Relaxed structures: ScInGa2O6

In ScInGa2O6, one Ga atom in 8 (site 1 of 2) was replaced by Al or Cd. All runs used one cell of 40 atoms, in which the atoms and the lattice relaxed.

Al substituting for Ga (site 1 of 2) in ScInGa2O6 (R3), 1 in 8, relaxed in PBEsol (VASP):
{"group": "R3", "cell": {"a": 10.352, "c": 14.019}, "sites": [["Al", "3a", 0, 0, 0.6526], ["Ga", "3a", 0, 0, 0.3517], ["Ga", "9b", 0.0001, 0.5002, 0.6504], ["Ga", "9b", 0.0023, 0.5006, 0.3518], ["In", "3a", 0, 0, 0.8634], ["In", "9b", 0.1668, 0.8312, 0.197], ["O", "9b", 0.0018, 0.1501, 0.7425], ["O", "9b", 0.0051, 0.6561, 0.7452], ["O", "9b", 0.0108, 0.1838, 0.0784], ["O", "9b", 0.0265, 0.8541, 0.5872], ["O", "9b", 0.0266, 0.3488, 0.5857], ["O", "9b", 0.1511, 0.6787, 0.5861], ["O", "9b", 0.1551, 0.141, 0.2529], ["O", "9b", 0.172, 0.4884, 0.0781], ["Sc", "3a", 0, 0, 0.1412], ["Sc", "9b", 0.0002, 0.4994, 0.1416]]}

Cd substituting for Ga (site 1 of 2) in ScInGa2O6 (R3), 1 in 8, spin-polarized, relaxed in PBEsol (VASP):
{"group": "R3", "cell": {"a": 10.484, "c": 14.08}, "sites": [["Cd", "3a", 0, 0, 0.6436], ["Ga", "3a", 0, 0, 0.3526], ["Ga", "9b", 0.1664, 0.3334, 0.982], ["Ga", "9b", 0.1681, 0.8291, 0.6857], ["In", "3a", 0, 0, 0.8601], ["In", "9b", 0.0055, 0.5008, 0.8609], ["O", "9b", 0.0061, 0.6529, 0.744], ["O", "9b", 0.0125, 0.1816, 0.078], ["O", "9b", 0.014, 0.1691, 0.7521], ["O", "9b", 0.0256, 0.3461, 0.5878], ["O", "9b", 0.0274, 0.8273, 0.5843], ["O", "9b", 0.1547, 0.6765, 0.5863], ["O", "9b", 0.1548, 0.1377, 0.253], ["O", "9b", 0.172, 0.4896, 0.0796], ["Sc", "3a", 0, 0, 0.1417], ["Sc", "9b", 0.1647, 0.831, 0.4735]]}
